Relaxed structures: Rb6Ag6SbSe17

A second Sb atom was put on Se sites at different distances from the first, in Sb-doped RbAgSe3. All runs used one cell of 30 atoms, in which the atoms and the lattice relaxed.

Rb6Ag6SbSe17 (C2), spin-polarized, relaxed in r2SCAN:
{"group": "C2", "cell": {"a": 15.415, "b": 12.225, "c": 11.594, "beta": 121.8}, "sites": [["Ag", "2a", 0, 0.2946, 0], ["Ag", "2b", 0, 0.7072, 0.5], ["Ag", "4c", 0.168, 0.798, 0.3277], ["Ag", "4c", 0.168, 0.2037, 0.8448], ["Rb", "2a", 0, 0.5895, 0], ["Rb", "2b", 0, 0.4111, 0.5], ["Rb", "4c", 0.1772, 0.914, 0.8316], ["Rb", "4c", 0.1775, 0.0899, 0.3547], ["Sb", "2a", 0, 0.9551, 0], ["Se", "2b", 0, 0.0566, 0.5], ["Se", "4c", 0.017, 0.6784, 0.7245], ["Se", "4c", 0.0176, 0.32, 0.2246], ["Se", "4c", 0.1481, 0.1715, 0.618], ["Se", "4c", 0.1545, 0.8234, 0.1053], ["Se", "4c", 0.1627, 0.5579, 0.8268], ["Se", "4c", 0.165, 0.4387, 0.3323], ["Se", "4c", 0.182, 0.8296, 0.5504], ["Se", "4c", 0.185, 0.1679, 0.0683]]}

Rb6Ag6SbSe17 (C2), spin-polarized, relaxed in PBEsol:
{"group": "C2", "cell": {"a": 14.717, "b": 12.091, "c": 11.523, "beta": 122.55}, "sites": [["Ag", "2a", 0, 0.2015, 0], ["Ag", "2b", 0, 0.8009, 0.5], ["Ag", "4c", 0.1672, 0.3015, 0.8265], ["Ag", "4c", 0.1715, 0.6997, 0.3479], ["Rb", "2a", 0, 0.902, 0], ["Rb", "2b", 0, 0.1, 0.5], ["Rb", "4c", 0.1738, 0.4059, 0.3292], ["Rb", "4c", 0.1785, 0.5971, 0.8556], ["Sb", "2b", 0, 0.4733, 0.5], ["Se", "2a", 0, 0.5449, 0], ["Se", "4c", 0.0083, 0.1684, 0.2184], ["Se", "4c", 0.0096, 0.8275, 0.7187], ["Se", "4c", 0.157, 0.6635, 0.1252], ["Se", "4c", 0.1632, 0.0437, 0.3262], ["Se", "4c", 0.1638, 0.3343, 0.6121], ["Se", "4c", 0.166, 0.9497, 0.8317], ["Se", "4c", 0.1732, 0.3352, 0.0437], ["Se", "4c", 0.1779, 0.6622, 0.5641]]}

Rb6Ag6SbSe17 (C2), spin-polarized, relaxed in r2SCAN+D4:
{"group": "C2", "cell": {"a": 15.345, "b": 11.969, "c": 11.524, "beta": 121.57}, "sites": [["Ag", "2a", 0, 0.2922, 0], ["Ag", "2b", 0, 0.7091, 0.5], ["Ag", "4c", 0.1682, 0.7947, 0.3287], ["Ag", "4c", 0.1687, 0.2074, 0.845], ["Rb", "2a", 0, 0.5864, 0], ["Rb", "2b", 0, 0.4136, 0.5], ["Rb", "4c", 0.1764, 0.9165, 0.8319], ["Rb", "4c", 0.1776, 0.0874, 0.354], ["Sb", "2a", 0, 0.9591, 0], ["Se", "2b", 0, 0.0541, 0.5], ["Se", "4c", 0.0169, 0.678, 0.7255], ["Se", "4c", 0.0178, 0.3198, 0.2257], ["Se", "4c", 0.1483, 0.1719, 0.6168], ["Se", "4c", 0.1539, 0.8232, 0.1049], ["Se", "4c", 0.1628, 0.5548, 0.8271], ["Se", "4c", 0.1653, 0.4415, 0.3318], ["Se", "4c", 0.1817, 0.8292, 0.5519], ["Se", "4c", 0.1851, 0.1682, 0.0689]]}

Rb6Ag6SbSe17 (C2), spin-polarized, relaxed in HSE06:
{"group": "C2", "cell": {"a": 15.547, "b": 12.792, "c": 11.751, "beta": 123.19}, "sites": [["Ag", "2a", 0, 0.3045, 0], ["Ag", "2b", 0, 0.6994, 0.5], ["Ag", "4c", 0.1676, 0.8099, 0.3242], ["Ag", "4c", 0.1677, 0.1925, 0.8442], ["Rb", "2a", 0, 0.6023, 0], ["Rb", "2b", 0, 0.3988, 0.5], ["Rb", "4c", 0.1764, 0.1017, 0.3554], ["Rb", "4c", 0.1808, 0.9024, 0.8317], ["Sb", "2a", 0, 0.9488, 0], ["Se", "2b", 0, 0.0569, 0.5], ["Se", "4c", 0.0192, 0.6765, 0.7234], ["Se", "4c", 0.0192, 0.3257, 0.2231], ["Se", "4c", 0.1471, 0.1664, 0.6195], ["Se", "4c", 0.1554, 0.8248, 0.1047], ["Se", "4c", 0.1616, 0.5596, 0.8268], ["Se", "4c", 0.1649, 0.4388, 0.3332], ["Se", "4c", 0.1836, 0.8349, 0.5458], ["Se", "4c", 0.1854, 0.1614, 0.066]]}

Rb3Ag3SbSe8 (P1), close pair, relaxed in r2SCAN:
30
Lattice="-1.1668 -6.222 -7.4966 -0.9113 6.2349 -7.5347 10.2021 6.4336 0.0456" pbc="T T T"
Se -1.339 -0.904 -11.763
Se 1.569 1.264 -10.938
Se 5.019 7.248 -10.722
Ag 6.047 0.661 -9.458
Ag -0.295 0.61 -9.418
Se 2.863 2.593 -9.361
Rb 6.352 4.263 -9.403
Rb -0.507 4.567 -9.435
Se 6.467 8.623 -9.379
Ag 2.984 7.006 -9.294
Se -0.364 -3.167 -8.754
Se 4.012 1 -7.998
Se 7.815 7.184 -8.014
Sb 0.403 -1.243 -7.146
Se 3.919 5.378 -7.056
Se 6.998 -0.719 -7.044
Sb 2.298 -2.68 -5.777
Se 5.053 3.732 -5.7
Ag 1.863 5.682 -5.675
Ag 4.981 -0.457 -5.589
Se 8.617 10.378 -5.608
Rb 1.56 2.146 -5.543
Rb 8.31 2.128 -5.524
Ag 8.761 5.989 -5.367
Rb 5.817 8.136 -5.349
Se 6.592 4.984 -4.347
Se 2.933 -0.74 -4.182
Se 9.131 7.548 -3.39
Rb 4.14 4.31 -2.263
Se 1.94 1.164 -0.259

Rb3Ag3SbSe8 (P1), close pair, relaxed in PBEsol:
30
Lattice="-0.8255 -6.2666 -7.2423 -0.7766 6.0516 -7.0695 9.9132 6.1989 -0.1424" pbc="T T T"
Se 6.095 4.911 -14.019
Sb 1.804 3.233 -12.654
Se -0.862 -1.099 -11.14
Se 1.874 1.165 -10.646
Se 5.083 7.019 -10.366
Ag 6.192 0.43 -9.2
Ag 0.084 0.527 -9.056
Rb 6.417 4.043 -9.084
Se 6.584 8.435 -9.08
Se 3.036 2.625 -8.906
Rb -0.378 4.427 -8.805
Ag 3.146 6.742 -8.823
Se -0.036 -3.291 -8.587
Se 7.981 6.944 -7.763
Se 4.236 0.921 -7.694
Sb 0.629 -1.34 -6.915
Se 3.847 4.812 -6.871
Rb 8.26 1.795 -5.627
Rb 5.687 7.683 -5.479
Ag 4.943 -0.686 -5.438
Rb 1.6 1.948 -5.415
Ag 1.967 5.404 -5.354
Se 5.026 3.285 -5.3
Ag 8.674 5.574 -5.344
Se 8.355 9.874 -5.209
Se 6.559 4.766 -4.137
Se 2.964 -0.824 -3.919
Se 8.872 7.316 -3.476
Rb 4.052 4.257 -2.105
Se 2.023 1.179 -0.227

Rb3Ag3SbSe8 (P1), close pair, relaxed in r2SCAN+D4:
30
Lattice="-1.1461 -6.1186 -7.4356 -0.9152 6.132 -7.4709 10.1416 6.3081 0.0419" pbc="T T T"
Se -1.332 -0.876 -11.646
Se 1.574 1.262 -10.866
Se 5.003 7.123 -10.65
Ag 6.008 0.622 -9.38
Rb -0.535 4.416 -9.371
Ag -0.286 0.625 -9.337
Se 2.857 2.611 -9.286
Rb 6.329 4.181 -9.304
Se 6.423 8.523 -9.302
Ag 2.959 6.85 -9.24
Se -0.361 -3.114 -8.726
Se 3.976 0.999 -7.924
Se 7.774 7.092 -7.928
Sb 0.425 -1.211 -7.096
Se 6.965 -0.742 -7.001
Se 3.901 5.27 -7
Sb 2.299 -2.692 -5.749
Se 5.021 3.624 -5.632
Ag 1.849 5.591 -5.619
Se 8.563 10.159 -5.555
Ag 4.953 -0.471 -5.546
Rb 1.563 2.114 -5.482
Rb 8.272 2.091 -5.512
Ag 8.718 5.869 -5.331
Rb 5.78 8.02 -5.29
Se 6.554 4.898 -4.288
Se 2.913 -0.757 -4.134
Se 9.092 7.406 -3.344
Rb 4.099 4.216 -2.239
Se 1.908 1.112 -0.286

Rb3Ag3SbSe8 (P1), middle pair, relaxed in r2SCAN:
30
Lattice="-0.7045 -6.7481 -7.7033 -1.0075 6.0405 -7.0788 9.7469 6.1414 0.1544" pbc="T T T"
Se 6.034 4.532 -14.115
Se -0.988 -1.523 -11.464
Sb 1.573 0.93 -11.135
Se 5.011 6.736 -10.222
Rb 2.759 -2.539 -9.691
Se -0.223 -4.484 -9.513
Se 3.126 2.303 -9.451
Ag 6.185 0.032 -9.423
Ag -0.316 0.371 -9.398
Rb 6.339 3.78 -8.861
Ag 2.918 6.578 -8.853
Se 6.313 8.212 -8.859
Rb -0.384 4.045 -8.79
Se 4.092 0.511 -8.141
Se 7.71 6.807 -7.454
Se 0.358 -1.844 -6.967
Se 3.697 4.73 -6.693
Rb 1.524 1.546 -5.977
Sb 2.499 -2.802 -5.869
Rb 8.365 1.402 -5.641
Ag 5.155 -0.938 -5.491
Rb 5.326 7.783 -5.389
Se 4.996 3.331 -5.226
Ag 8.339 5.018 -5.196
Ag 1.768 5.335 -5.217
Se 8.131 9.904 -5.006
Se 3.04 -0.964 -4.129
Se 6.268 4.811 -3.798
Se 8.989 6.927 -3.093
Se 1.918 0.981 -0.352

Rb3Ag3SbSe8 (P1), middle pair, relaxed in PBEsol:
30
Lattice="-0.5995 -6.5301 -7.477 -0.9119 5.8925 -6.907 9.5904 5.9609 0.0157" pbc="T T T"
Se 6.044 4.397 -13.91
Se -0.813 -1.531 -11.092
Sb 1.658 0.852 -10.83
Se 4.989 6.64 -10.148
Se -0.104 -4.178 -9.21
Ag 6.225 0.061 -9.24
Se 3.167 2.346 -9.218
Ag -0.144 0.215 -9.022
Se 6.281 8.171 -8.789
Rb 6.326 3.761 -8.713
Ag 2.991 6.395 -8.674
Rb -0.25 3.979 -8.554
Se 4.187 0.537 -7.898
Se 7.684 6.771 -7.344
Se 0.379 -1.678 -6.909
Se 3.644 4.562 -6.641
Sb 2.467 -2.815 -5.79
Rb 1.627 1.521 -5.792
Rb 8.316 1.348 -5.596
Ag 5.077 -0.933 -5.471
Rb 5.213 7.538 -5.375
Se 5.001 3.151 -5.19
Ag 8.247 4.984 -5.246
Ag 1.765 5.176 -5.138
Se 8.052 9.499 -5.054
Se 3.072 -1 -3.988
Se 6.275 4.678 -3.767
Se 8.871 6.803 -3.178
Rb 3.55 4.067 -1.992
Se 1.988 1.059 -0.278

Rb3Ag3SbSe8 (P1), middle pair, relaxed in r2SCAN+D4:
30
Lattice="-0.714 -6.6102 -7.6318 -1.0141 5.9387 -7.0325 9.7112 6.0271 0.1584" pbc="T T T"
Se 5.996 4.47 -14.024
Se -1.012 -1.506 -11.354
Sb 1.534 0.92 -11.031
Se 4.984 6.609 -10.142
Rb 2.764 -2.505 -9.612
Se -0.231 -4.354 -9.409
Se 3.103 2.326 -9.398
Ag 6.148 0.048 -9.347
Ag -0.307 0.324 -9.257
Ag 2.89 6.446 -8.778
Se 6.258 8.117 -8.784
Rb 6.329 3.695 -8.75
Rb -0.387 3.958 -8.746
Se 4.056 0.537 -8.071
Se 7.647 6.727 -7.361
Se 0.351 -1.762 -6.967
Se 3.689 4.634 -6.645
Rb 1.487 1.58 -5.947
Sb 2.472 -2.747 -5.845
Rb 8.337 1.397 -5.559
Ag 5.119 -0.889 -5.458
Rb 5.266 7.662 -5.32
Se 4.98 3.214 -5.192
Ag 8.307 4.948 -5.169
Ag 1.761 5.22 -5.166
Se 8.09 9.687 -4.988
Se 2.995 -0.898 -4.111
Se 6.248 4.703 -3.766
Se 8.966 6.813 -3.076
Se 1.906 0.959 -0.316
